Relaxed structures: Li9NTe3

In Li9NTe3, every Li atom was replaced by Na, K, Cu or Ag. Each began in the structure of Li9NTe3, and the atoms and the lattice relaxed within its symmetry.

Li9NTe3 (Pm-3m), relaxed in BEEF-vdW (VASP):
{"group": "Pm-3m", "cell": {"a": 6.091}, "sites": [["Li", "1a", 0, 0, 0], ["Li", "8g", 0.2971, 0.2971, 0.2971], ["N", "1b", 0.5, 0.5, 0.5], ["Te", "3d", 0, 0, 0.5]]}

Li9NTe3 (Pm-3m), relaxed in PBE0-1/3 (VASP):
{"group": "Pm-3m", "cell": {"a": 6.04}, "sites": [["Li", "1a", 0, 0, 0], ["Li", "8g", 0.2968, 0.2968, 0.2968], ["N", "1b", 0.5, 0.5, 0.5], ["Te", "3d", 0, 0, 0.5]]}

Li9NTe3 (Pm-3m), relaxed in WC (SIESTA):
{"group": "Pm-3m", "cell": {"a": 6.095}, "sites": [["Li", "1a", 0, 0, 0], ["Li", "8g", 0.2956, 0.2956, 0.2956], ["N", "1b", 0.5, 0.5, 0.5], ["Te", "3d", 0, 0, 0.5]]}

Na9NTe3 (Pm-3m), relaxed in r2SCAN (VASP):
{"group": "Pm-3m", "cell": {"a": 6.916}, "sites": [["N", "1b", 0.5, 0.5, 0.5], ["Na", "1a", 0, 0, 0], ["Na", "8g", 0.2893, 0.2893, 0.2893], ["Te", "3d", 0, 0, 0.5]]}

K9NTe3 (Pm-3m), relaxed in r2SCAN (VASP):
{"group": "Pm-3m", "cell": {"a": 7.825}, "sites": [["K", "1a", 0, 0, 0], ["K", "8g", 0.2846, 0.2846, 0.2846], ["N", "1b", 0.5, 0.5, 0.5], ["Te", "3d", 0, 0, 0.5]]}

K9NTe3 (Pm-3m), relaxed in PBE0-1/3 (VASP):
{"group": "Pm-3m", "cell": {"a": 7.824}, "sites": [["K", "1a", 0, 0, 0], ["K", "8g", 0.285, 0.285, 0.285], ["N", "1b", 0.5, 0.5, 0.5], ["Te", "3d", 0, 0, 0.5]]}

Cu9NTe3 (Pm-3m), unstable to distortion according to a learned potential, relaxed in r2SCAN (VASP):
{"group": "Pm-3m", "cell": {"a": 5.9}, "sites": [["Cu", "1a", 0, 0, 0], ["Cu", "8g", 0.289, 0.289, 0.289], ["N", "1b", 0.5, 0.5, 0.5], ["Te", "3d", 0, 0, 0.5]]}

Ag9NTe3 (Pm-3m), unstable to distortion according to a learned potential, relaxed in BEEF-vdW (VASP):
{"group": "Pm-3m", "cell": {"a": 6.623}, "sites": [["Ag", "1a", 0, 0, 0], ["Ag", "8g", 0.2812, 0.2812, 0.2812], ["N", "1b", 0.5, 0.5, 0.5], ["Te", "3d", 0, 0, 0.5]]}

Ag9NTe3 (Pm-3m), unstable to distortion according to a learned potential, relaxed in r2SCAN (VASP):
{"group": "Pm-3m", "cell": {"a": 6.495}, "sites": [["Ag", "1a", 0, 0, 0], ["Ag", "8g", 0.2821, 0.2821, 0.2821], ["N", "1b", 0.5, 0.5, 0.5], ["Te", "3d", 0, 0, 0.5]]}

Ag9NTe3 (Pm-3m), unstable to distortion according to a learned potential, relaxed in WC (SIESTA):
{"group": "Pm-3m", "cell": {"a": 6.433}, "sites": [["Ag", "1a", 0, 0, 0], ["Ag", "8g", 0.2812, 0.2812, 0.2812], ["N", "1b", 0.5, 0.5, 0.5], ["Te", "3d", 0, 0, 0.5]]}
